Relaxed structures: FeAs2O

One point defect at a time was put into FeAs2O: As vacancy (4-fold site); O interstitial. The perfect cell has 32 atoms. Its lattice was held, and the atoms relaxed.

FeAs2O (Pmc21), spin-polarized, relaxed in r2SCAN+rVV10:
{"group": "Pmc2_1", "cell": {"a": 3.502, "b": 7.402, "c": 5.888}, "sites": [["As", "2a", 0, 0.1639, 0.5793], ["As", "2b", 0.5, 0.3425, 0.3999], ["Fe", "2a", 0, 0.1713, 0.0015], ["O", "2b", 0.5, 0.2326, 0.1144]]}

FeAs2O (Pmc21), spin-polarized, relaxed in rVV10:
{"group": "Pmc2_1", "cell": {"a": 3.529, "b": 7.368, "c": 5.979}, "sites": [["As", "2a", 0, 0.1564, 0.5845], ["As", "2b", 0.5, 0.3452, 0.4037], ["Fe", "2a", 0, 0.1781, 0.9978], ["O", "2b", 0.5, 0.2371, 0.1091]]}

A neutral As vacancy (4-fold site) in FeAs2O (Pmc21), 32-atom cell, spin-polarized, relaxed in r2SCAN+rVV10:
31
Lattice="7.0037 0 -5.8883 -7.0037 0 -5.8883 0 7.4022 -5.8883" pbc="T T T"
Fe 0 5.876 -14.686
O -1.733 6.063 -14.336
O 1.733 6.063 -14.336
As -1.737 4.527 -12.006
As 1.737 4.527 -12.006
Fe 0 0.982 -11.878
O -1.72 1.522 -11.235
O 1.72 1.522 -11.235
As 0 5.969 -11.153
As -3.466 6.07 -11.236
As 3.466 6.07 -11.236
As -1.393 2.949 -10.084
As 1.393 2.949 -10.084
As -5.126 2.609 -9.343
As 5.126 2.609 -9.343
Fe -3.563 6.417 -8.765
Fe 3.563 6.417 -8.765
Fe 0 6.207 -8.66
As -3.284 1.404 -8.341
As 3.284 1.404 -8.341
O -1.827 5.755 -8.118
O 1.827 5.755 -8.118
As -1.813 4.795 -6.519
As 1.813 4.795 -6.519
Fe -3.479 1.148 -5.906
Fe 3.479 1.148 -5.906
As 0 5.972 -5.406
Fe 0 1.038 -5.266
O -1.798 1.69 -5.117
O 1.798 1.69 -5.117
As 0 1.334 -2.544

A neutral As vacancy (4-fold site) in FeAs2O (Pmc21), 32-atom cell, spin-polarized, relaxed in rVV10:
31
Lattice="7.0581 0 -5.9791 -7.0581 0 -5.9791 0 7.3682 -5.9791" pbc="T T T"
Fe 0 5.909 -15.137
O -1.716 6.069 -14.754
O 1.716 6.069 -14.754
As -1.739 4.534 -12.251
As 1.739 4.534 -12.251
Fe 0 0.827 -11.971
As 0 6.109 -11.47
O -1.714 1.476 -11.36
O 1.714 1.476 -11.36
As -3.545 6.014 -11.407
As 3.545 6.014 -11.407
As -1.38 3.002 -10.24
As 1.38 3.002 -10.24
As -5.058 2.641 -9.263
As 5.058 2.641 -9.263
Fe 0 6.3 -8.977
Fe -3.61 6.299 -8.915
Fe 3.61 6.299 -8.915
O -1.803 5.815 -8.419
O 1.803 5.815 -8.419
As -3.224 1.285 -8.257
As 3.224 1.285 -8.257
As -1.88 4.692 -6.852
As 1.88 4.692 -6.852
Fe -3.502 1.118 -5.861
Fe 3.502 1.118 -5.861
As 0 5.745 -5.617
Fe 0 1.151 -5.117
O -1.842 1.725 -5.042
O 1.842 1.725 -5.042
As 0 1.352 -2.415

A neutral O interstitial in FeAs2O (Pmc21), 32-atom cell, spin-polarized, relaxed in r2SCAN+rVV10:
33
Lattice="7.0037 0 -5.8883 -7.0037 0 -5.8883 0 7.4022 -5.8883" pbc="T T T"
Fe 0.01 6.123 -14.635
O -1.74 5.647 -14.005
O 1.728 5.54 -13.914
As -1.672 4.672 -12.421
As 1.748 4.816 -12.172
Fe 0.052 1.135 -11.912
O -1.734 1.565 -11.306
O 1.788 1.503 -11.184
As -3.502 5.752 -11.223
As -0.068 6.118 -11.249
As 3.502 6.175 -11.151
As -1.536 2.719 -9.877
As 1.794 2.361 -9.528
Fe -3.502 5.885 -8.704
Fe -0.01 6.123 -8.747
Fe 3.502 6.316 -8.62
As 3.502 0.998 -8.462
As -0.12 1.245 -8.503
As -3.502 2.452 -8.407
O 1.74 5.647 -8.117
O -1.728 5.54 -8.025
O -3.502 0.742 -7.84
As 1.672 4.672 -6.532
As -1.748 4.816 -6.283
Fe -0.052 1.135 -6.024
Fe 3.502 1.146 -6.009
Fe -3.502 0.768 -5.833
O 1.734 1.565 -5.418
As 0.068 6.118 -5.361
O -1.788 1.503 -5.296
As 1.536 2.719 -3.989
As -1.794 2.361 -3.64
As 0.12 1.245 -2.615

A neutral O interstitial in FeAs2O (Pmc21), 32-atom cell, spin-polarized, relaxed in rVV10:
33
Lattice="7.0581 0 -5.9791 -7.0581 0 -5.9791 0 7.3682 -5.9791" pbc="T T T"
Fe -0.002 6.05 -14.885
O -1.763 5.61 -14.257
O 1.733 5.488 -14.168
As -1.703 4.624 -12.592
As 1.755 4.749 -12.354
Fe 0.054 1.156 -12.096
O -1.743 1.566 -11.511
O 1.804 1.489 -11.368
As -3.529 5.802 -11.356
As -0.061 6.121 -11.4
As 3.529 6.157 -11.3
As -1.509 2.774 -10.045
As 1.813 2.349 -9.629
Fe -3.529 5.813 -8.853
Fe 0.002 6.05 -8.906
Fe 3.529 6.296 -8.772
As -0.137 1.186 -8.586
As -3.529 2.528 -8.553
As 3.529 0.93 -8.521
O 1.763 5.61 -8.278
O -1.733 5.488 -8.189
O -3.529 0.745 -7.979
As 1.703 4.624 -6.613
As -1.755 4.749 -6.375
Fe -0.054 1.156 -6.117
Fe 3.529 1.155 -6.075
Fe -3.529 0.832 -5.988
O 1.743 1.566 -5.532
O -1.804 1.489 -5.389
As 0.061 6.121 -5.421
As 1.509 2.774 -4.066
As -1.813 2.349 -3.65
As 0.137 1.186 -2.607
